Computed properties of MgCd2CoO4 (Cm)

MgCd2CoO4 was modelled from MgCd2ZnO4 (P3m1; itself made from ZnO by substitution) by replacing Zn by Co.

The geometry is from PBEsol (our DFT code, 420 eV cutoff) under symmetry constraints. Single-point runs followed with optB86b-vdW+U (VASP; U = 4 eV on Co d). Values from the machine-learned potential MACE-MPA-0 follow a separate relaxation.

Computing times, on virtual CPUs of a shared Intel Xeon (Granite Rapids) server
Method | k-points | One run
PBEsol (our DFT code) | 10×6×3 | 3.3 min on 8 CPUs
optB86b-vdW+U (VASP) | 10×6×3 | not given
r2SCAN (our DFT code) | 10×6×3 | 88 s on 16 CPUs
HSEsol (our DFT code) | 6×3×2 | 6.6 min on 6 CPUs
MACE-MPA-0 | n/a | under 1 s on 1 CPU
One run is the wall time to compute the 16-atom cell from scratch, at fixed geometry with those k-points, plus any analysis of its bands, orbitals and charges, which differs between methods.

The relaxed crystal lies within 0.1 Å of the higher symmetry P3m1. In a test of crystals so near a higher symmetry, about one in twenty had stopped over 1 meV per atom short of its minimum. Bulk MgCd2CoO4 was computed with one antiparallel order, which can lower its symmetry. At its relaxed geometry under PBEsol, the parallel order ends about 35 meV per magnetic atom higher, and no other order was tried. The k-mesh alone can make changes of about 3% in the density of states, so its trend here is hardly resolved.

The crystal is monoclinic (Cm). Its 16-atom cell in extended XYZ format, in Å:
16
Lattice="0 3.3727 0 -0.0223 0 -5.8301 -11.1418 0 -0.0012" pbc="T T T"
O -4.841 0 -0.014
O -2.466 1.686 -0.994
O -10.469 0 -5.818
O -7.341 1.686 -0.971
O -4.853 1.686 -2.929
O -2.477 0 -3.909
O -10.458 1.686 -2.903
O -7.353 0 -3.886
Mg -5.398 1.686 -0.98
Mg -5.409 0 -3.895
Co -2.949 0 -5.824
Co -2.938 1.686 -2.909
Cd -0.22 1.686 -0.952
Cd -8.298 0 -5.828
Cd -0.231 0 -3.867
Cd -8.286 1.686 -2.913

At 0 K, MACE-MPA-0 finds no imaginary vibration in a supercell of 32 atoms.

Property | Method and value
Band gap (eV) | PBEsol gives 0.00, optB86b-vdW+U gives 0.34
Formation energy (eV/atom) | PBEsol gives −1.268
Volume per atom (Å³) | PBEsol gives 13.69, MACE-MPA-0 gives 14.55
Bulk modulus (GPa) | MACE-MPA-0 gives 101

It has no band gap in PBEsol, and the states at the Fermi level are mainly Co d.